Trigonal LiCa2AgCl6 from first principles

The starting structure is a calculated one from the Alexandria database (agm004961056).

Method
We optimised the atoms and lattice with plane-wave r2SCAN in our DFT code, keeping the symmetry. We then ran the hybrid HSE06 (our DFT code) and the hybrid PBEsol0+SOC (our DFT code) on the result. For comparison we relaxed it with PBEsol (our DFT code).

Computing times, on virtual CPUs of a shared AMD EPYC server
Method | k-points | One run
r2SCAN (our DFT code) | 4×4×4 | 38 s on 1 CPU
PBEsol (our DFT code) | 4×4×4 | 21 s on 1 CPU
r2SCAN+D4 (our DFT code) | 4×4×4 | 20 s on 1 CPU
HSE06 (our DFT code) | 3×3×3 | 54 s on 1 CPU
PBEsol0+SOC (our DFT code) | 3×3×3 | 2.2 min on 4 CPUs
HSE06+BSE (VASP) | 4×4×4 | not given
One run is the wall time to compute the 10-atom cell from scratch, at fixed geometry with those k-points, plus any analysis of its bands, orbitals and charges, which differs between methods. The time of a method with +BSE in its name includes its semilocal bands and screening, but not the run whose gap it borrows.

PBEsol0 is a global hybrid on PBEsol.

Structure
data_LiCa2AgCl6
_symmetry_space_group_name_H-M 'R3'
_symmetry_Int_Tables_number 146
_cell_length_a 6.774
_cell_length_b 6.774
_cell_length_c 18.543
_cell_angle_alpha 90
_cell_angle_beta 90
_cell_angle_gamma 120
loop_
_atom_site_label
_atom_site_fract_x
_atom_site_fract_y
_atom_site_fract_z
Li1 0 0 0.0002
Cl1 0.0045 0.356 0.2682
Cl2 0.3024 0.3017 0.0979
Ca1 0 0 0.1978
Ca2 0 0 0.6932
Ag1 0 0 0.4965

Li has 6 Cl at 2.53 to 2.73 Å; Ca has 6 Cl at 2.71 to 2.76 Å; Ag has 6 Cl at 2.67 to 2.91 Å.

Stability
At 0 K, r2SCAN finds no imaginary vibration at the zone centre.

Properties
Band gap (eV): r2SCAN gives 4.34, HSE06 gives 5.29, PBEsol gives 3.64, PBEsol0+SOC gives 5.85
Formation energy (eV/atom): r2SCAN gives −2.173, PBEsol gives −1.931
Volume per atom (Å³): r2SCAN gives 24.57, PBEsol gives 23.69
Mean static permittivity: r2SCAN gives 8.3, PBEsol gives 8.5
Bulk modulus (GPa): PBEsol gives 34
Harmonic-mean electron mass (m_e): r2SCAN gives 0.522, PBEsol gives 0.479

In r2SCAN the gap is nearly direct; the valence edge is mainly Ag d and Cl p; the conduction edge is mainly Ag s, Cl s and Ca s. Excitons were added by the Bethe-Salpeter equation (HSE06+BSE, in VASP), on PBEsol bands moved rigidly to the gap of HSE06. In tests, such excitons' binding energies lay up to 35% above those of published calculations. The ions are held still. In a polar crystal their screening weakens the real binding, at times severalfold if it is well under 1 eV. The equation's k-mesh and limited bands can put its refractive index 5% off, or 10% near the absorption edge. HSE06's gap is often 1 to 3 eV too narrow in a wide-gap crystal, and about 1 eV in a thin film, which puts the excitons too low by as much, and an index up to 15% too high. In HSE06+BSE, the lowest direct exciton's binding energy is 1.36 eV and the mean refractive index at 589 nm is 1.87. The binding energy counts from the smallest direct gap, and that exciton is dark or weak.